Relaxed structures: MgSn2O3

In MgSn2O3, every Sn atom was replaced by Ge or Pb. Each began in the structure of MgSn2O3, and the atoms and the lattice relaxed within its symmetry.

MgGe2O3 (P4mm), held on the lattice of MgSn2O3, relaxed in rev-vdW-DF2 (VASP):
{"group": "P4mm", "cell": {"a": 3.87, "c": 14.404}, "sites": [["Ge", "1a", 0, 0, 0.4222], ["Ge", "1b", 0.5, 0.5, 0.2895], ["Ge", "1b", 0.5, 0.5, 0.5918], ["Ge", "1b", 0.5, 0.5, 0.9441], ["Mg", "1a", 0, 0, 0.0369], ["Mg", "1a", 0, 0, 0.6822], ["O", "2c", 0, 0.5, 0.0078], ["O", "2c", 0, 0.5, 0.354], ["O", "2c", 0, 0.5, 0.6548]]}
